Relaxed structures: SrNiCuSi

In SrNiCuSi, one Cu atom in 8 was replaced by Ag or Au. All runs used one cell of 32 atoms, in which the atoms and the lattice relaxed.

SrNiCuSi (P-6m2), relaxed in PBEsol:
{"group": "P-6m2", "cell": {"a": 4.045, "c": 10.44}, "sites": [["Cu", "2g", 0, 0, 0.2123], ["Ni", "2i", "2/3", "1/3", 0.2801], ["Si", "2h", "1/3", "2/3", 0.2594], ["Sr", "1b", 0, 0, 0.5], ["Sr", "1e", "2/3", "1/3", 0]]}

SrNiCuSi (P-6m2), relaxed in r2SCAN+rVV10:
{"group": "P-6m2", "cell": {"a": 4.054, "c": 10.485}, "sites": [["Cu", "2g", 0, 0, 0.2126], ["Ni", "2i", "2/3", "1/3", 0.2792], ["Si", "2h", "1/3", "2/3", 0.2588], ["Sr", "1b", 0, 0, 0.5], ["Sr", "1e", "2/3", "1/3", 0]]}

Ag substituting for Cu in SrNiCuSi (P-6m2), 1 in 8, relaxed in r2SCAN:
{"group": "P3m1", "cell": {"a": 8.167, "c": 10.585}, "sites": [["Ag", "1a", 0, 0, 0.1898], ["Cu", "1a", 0, 0, 0.7858], ["Cu", "3d", 0.0001, 0.5001, 0.7859], ["Cu", "3d", 0.5005, 0.001, 0.2154], ["Ni", "1b", "1/3", "2/3", 0.2794], ["Ni", "1b", "1/3", "2/3", 0.7237], ["Ni", "3d", 0.333, 0.1665, 0.7208], ["Ni", "3d", 0.3371, 0.1685, 0.2809], ["Si", "1c", "2/3", "1/3", 0.2579], ["Si", "1c", "2/3", "1/3", 0.7409], ["Si", "3d", 0.1666, 0.3331, 0.7414], ["Si", "3d", 0.1709, 0.3418, 0.2653], ["Sr", "1a", 0, 0, 0.4984], ["Sr", "1b", "1/3", "2/3", 0.0011], ["Sr", "3d", 0.3402, 0.1701, 0.9965], ["Sr", "3d", 0.5002, 0.0003, 0.5016]]}

Ag substituting for Cu in SrNiCuSi (P-6m2), 1 in 8, relaxed in PBEsol:
{"group": "P3m1", "cell": {"a": 8.122, "c": 10.479}, "sites": [["Ag", "1a", 0, 0, 0.1891], ["Cu", "1a", 0, 0, 0.7873], ["Cu", "3d", 0.0001, 0.5001, 0.7867], ["Cu", "3d", 0.5004, 0.0008, 0.2143], ["Ni", "1b", "1/3", "2/3", 0.2807], ["Ni", "1b", "1/3", "2/3", 0.7221], ["Ni", "3d", 0.3329, 0.1665, 0.7194], ["Ni", "3d", 0.3368, 0.1684, 0.2824], ["Si", "1c", "2/3", "1/3", 0.2588], ["Si", "1c", "2/3", "1/3", 0.7404], ["Si", "3d", 0.1665, 0.3331, 0.7405], ["Si", "3d", 0.1704, 0.3408, 0.266], ["Sr", "1a", 0, 0, 0.4987], ["Sr", "1b", "1/3", "2/3", 0.0009], ["Sr", "3d", 0.3407, 0.1704, 0.9965], ["Sr", "3d", 0.5002, 0.0003, 0.5015]]}

Ag substituting for Cu in SrNiCuSi (P-6m2), 1 in 8, relaxed in r2SCAN+rVV10:
{"group": "P3m1", "cell": {"a": 8.142, "c": 10.521}, "sites": [["Ag", "1a", 0, 0, 0.189], ["Cu", "1a", 0, 0, 0.7868], ["Cu", "3d", 0.0001, 0.5001, 0.7865], ["Cu", "3d", 0.5005, 0.0009, 0.2146], ["Ni", "1b", "1/3", "2/3", 0.2802], ["Ni", "1b", "1/3", "2/3", 0.723], ["Ni", "3d", 0.3329, 0.1665, 0.7202], ["Ni", "3d", 0.3369, 0.1685, 0.2815], ["Si", "1c", "2/3", "1/3", 0.2581], ["Si", "1c", "2/3", "1/3", 0.7407], ["Si", "3d", 0.1665, 0.3331, 0.7413], ["Si", "3d", 0.1708, 0.3416, 0.2654], ["Sr", "1a", 0, 0, 0.4984], ["Sr", "1b", "1/3", "2/3", 0.0011], ["Sr", "3d", 0.3405, 0.1702, 0.9966], ["Sr", "3d", 0.5002, 0.0003, 0.5015]]}

Au substituting for Cu in SrNiCuSi (P-6m2), 1 in 8, relaxed in r2SCAN:
{"group": "P3m1", "cell": {"a": 8.166, "c": 10.589}, "sites": [["Au", "1a", 0, 0, 0.1924], ["Cu", "1a", 0, 0, 0.7842], ["Cu", "3d", 0.0002, 0.5001, 0.786], ["Cu", "3d", 0.5007, 0.0014, 0.2152], ["Ni", "1b", "1/3", "2/3", 0.2748], ["Ni", "1b", "1/3", "2/3", 0.7218], ["Ni", "3d", 0.3332, 0.1666, 0.7213], ["Ni", "3d", 0.3385, 0.1692, 0.2829], ["Si", "1c", "2/3", "1/3", 0.2616], ["Si", "1c", "2/3", "1/3", 0.7418], ["Si", "3d", 0.1666, 0.3332, 0.741], ["Si", "3d", 0.1705, 0.3409, 0.2628], ["Sr", "1a", 0, 0, 0.4996], ["Sr", "1b", "1/3", "2/3", 0.9984], ["Sr", "3d", 0.3372, 0.1686, 0.9979], ["Sr", "3d", 0.5002, 0.0003, 0.5014]]}

Au substituting for Cu in SrNiCuSi (P-6m2), 1 in 8, relaxed in PBEsol:
{"group": "P3m1", "cell": {"a": 8.123, "c": 10.482}, "sites": [["Au", "1a", 0, 0, 0.1919], ["Cu", "1a", 0, 0, 0.786], ["Cu", "3d", 0.0001, 0.5001, 0.7867], ["Cu", "3d", 0.5007, 0.0014, 0.214], ["Ni", "1b", "1/3", "2/3", 0.2766], ["Ni", "1b", "1/3", "2/3", 0.7208], ["Ni", "3d", 0.3331, 0.1666, 0.7198], ["Ni", "3d", 0.3382, 0.1691, 0.2843], ["Si", "1c", "2/3", "1/3", 0.262], ["Si", "1c", "2/3", "1/3", 0.7409], ["Si", "3d", 0.1666, 0.3332, 0.7403], ["Si", "3d", 0.1703, 0.3405, 0.2637], ["Sr", "1a", 0, 0, 0.4999], ["Sr", "1b", "1/3", "2/3", 0.9987], ["Sr", "3d", 0.3379, 0.1689, 0.9978], ["Sr", "3d", 0.5001, 0.0002, 0.5012]]}

Au substituting for Cu in SrNiCuSi (P-6m2), 1 in 8, relaxed in r2SCAN+rVV10:
{"group": "P3m1", "cell": {"a": 8.141, "c": 10.525}, "sites": [["Au", "1a", 0, 0, 0.1917], ["Cu", "1a", 0, 0, 0.7853], ["Cu", "3d", 0.0001, 0.5001, 0.7866], ["Cu", "3d", 0.5007, 0.0014, 0.2144], ["Ni", "1b", "1/3", "2/3", 0.2758], ["Ni", "1b", "1/3", "2/3", 0.7213], ["Ni", "3d", 0.3332, 0.1666, 0.7207], ["Ni", "3d", 0.3383, 0.1692, 0.2835], ["Si", "1c", "2/3", "1/3", 0.2615], ["Si", "1c", "2/3", "1/3", 0.7414], ["Si", "3d", 0.1666, 0.3332, 0.7409], ["Si", "3d", 0.1704, 0.3409, 0.263], ["Sr", "1a", 0, 0, 0.4996], ["Sr", "1b", "1/3", "2/3", 0.9986], ["Sr", "3d", 0.3376, 0.1688, 0.9979], ["Sr", "3d", 0.5001, 0.0002, 0.5013]]}
